Relaxed structures: Sn3Si4C5Ge2

In Sn3Si4C5Ge2, every Sn atom was replaced by Nb, Ta or Pb. Each began in the structure of Sn3Si4C5Ge2, and the atoms and the lattice relaxed within its symmetry.

Pb3Si4C5Ge2 (Cm), held on the lattice of Sn3Si4C5Ge2, relaxed in PBEsol (VASP):
{"group": "Cm", "cell": {"a": 13.258, "b": 3.167, "c": 10.055, "beta": 91.99}, "sites": [["C", "2a", 0.0259, 0, 0.9721], ["C", "2a", 0.0548, 0.5, 0.7093], ["C", "2a", 0.0729, 0, 0.4424], ["C", "2a", 0.1862, 0.5, 0.246], ["C", "2a", 0.455, 0, 0.22], ["Ge", "2a", 0.3327, 0, 0.9459], ["Ge", "2a", 0.3628, 0.5, 0.5674], ["Pb", "2a", 0.1727, 0, 0.0873], ["Pb", "2a", 0.2297, 0.5, 0.7529], ["Pb", "2a", 0.3043, 0, 0.3508], ["Si", "2a", 0.0069, 0.5, 0.8775], ["Si", "2a", 0.0381, 0, 0.6124], ["Si", "2a", 0.0683, 0.5, 0.3469], ["Si", "2a", 0.4397, 0.5, 0.1193]]}
